Relaxed structures: Co3NiSi8

In Co3NiSi8, one Co atom in 6 (site 1 of 2) was replaced by Fe or Au. All runs used one cell of 24 atoms, in which the atoms and the lattice relaxed.

Fe substituting for Co (site 1 of 2) in Co3NiSi8 (Cmmm), 1 in 6, relaxed in PBEsol:
{"group": "Immm", "cell": {"a": 7.528, "b": 7.533, "c": 10.654}, "sites": [["Co", "2b", 0, 0.5, 0.5], ["Co", "8k", 0.25, 0.25, 0.25], ["Fe", "2a", 0, 0, 0], ["Ni", "2c", 0, 0, 0.5], ["Ni", "2d", 0, 0.5, 0], ["Si", "8l", 0, 0.2461, 0.1259], ["Si", "8l", 0, 0.2534, 0.3739], ["Si", "8m", 0.2493, 0, 0.1242], ["Si", "8m", 0.2497, 0.5, 0.1278]]}

Au substituting for Co (site 1 of 2) in Co3NiSi8 (Cmmm), 1 in 6, relaxed in PBEsol:
{"group": "Immm", "cell": {"a": 7.614, "b": 7.622, "c": 10.825}, "sites": [["Au", "2a", 0, 0, 0], ["Co", "2d", 0, 0.5, 0], ["Co", "8k", 0.25, 0.25, 0.25], ["Ni", "2b", 0, 0.5, 0.5], ["Ni", "2c", 0, 0, 0.5], ["Si", "8l", 0, 0.2468, 0.3734], ["Si", "8l", 0, 0.2671, 0.1328], ["Si", "8m", 0.2364, 0.5, 0.3649], ["Si", "8m", 0.2494, 0.5, 0.1244]]}
